Orthorhombic Sr2TaNO3 from first principles

The starting structure is a calculated one from the Open Quantum Materials Database.

The geometry is from HSE06 (our DFT code, 420 eV cutoff) under symmetry constraints. Values from the machine-learned potential SevenNet-0, r2SCAN+D3(BJ) (our DFT code) and PBEsol (our DFT code) follow a separate relaxation.

Computing times, on virtual CPUs of a shared AMD EPYC server
Method | k-points | One run
HSE06 (our DFT code) | 5×5×5 | 84 s on 4 CPUs
HSE06 (VASP) | 2×2×2 | not given
PBEsol (our DFT code) | 5×5×5 | 31 s on 1 CPU
r2SCAN (our DFT code) | 5×5×5 | 59 s on 1 CPU
mBEEF (VASP) | 5×5×5 | not given
r2SCAN+D3(BJ) (our DFT code) | 5×5×5 | 63 s on 2 CPUs
DD-r2SCANH (VASP) | 3×3×3 | not given
SevenNet-0 | n/a | under 1 s on 1 CPU
One run is the wall time to compute the 14-atom cell from scratch, at fixed geometry with those k-points, plus any analysis of its bands, orbitals and charges, which differs between methods. One run of DD-r2SCANH (VASP) leaves out the run for its permittivity. Semilocal runs correct the energies, forces and stresses of HSE06 (VASP) for a coarse k-mesh, and a single run's time leaves them out.

data_Sr2TaNO3
_symmetry_space_group_name_H-M 'Cmcm'
_symmetry_Int_Tables_number 63
_cell_length_a 12.451
_cell_length_b 5.78
_cell_length_c 5.72
_cell_angle_alpha 90
_cell_angle_beta 90
_cell_angle_gamma 90
loop_
_atom_site_label
_atom_site_fract_x
_atom_site_fract_y
_atom_site_fract_z
N1 0 0.5 0
O1 0 0 0
O2 0.1602 0.2237 0.25
Sr1 0.3558 0.2712 0.25
Ta1 0 0.2683 0.25

Sr has 2 N at 2.78 and 6 O at 2.45 to 2.87 Å; Ta has 2 N at 1.96 and 4 O at 2.01 to 2.11 Å.

Property | Method and value
Formation energy (eV/atom) | HSE06 gives −2.604, SevenNet-0 gives −2.575, r2SCAN+D3(BJ) gives −2.846, PBEsol gives −2.620
Bulk modulus (GPa) | SevenNet-0 gives 112, PBEsol gives 138
Shear modulus (GPa) | SevenNet-0 gives 61, PBEsol gives 75

A sample of this composition has been made, with a cell that fits I4/mmm (Diot et al., 1999).

At 0 K, PBEsol finds it unstable, with imaginary vibration at the zone centre (down to 81i cm⁻¹).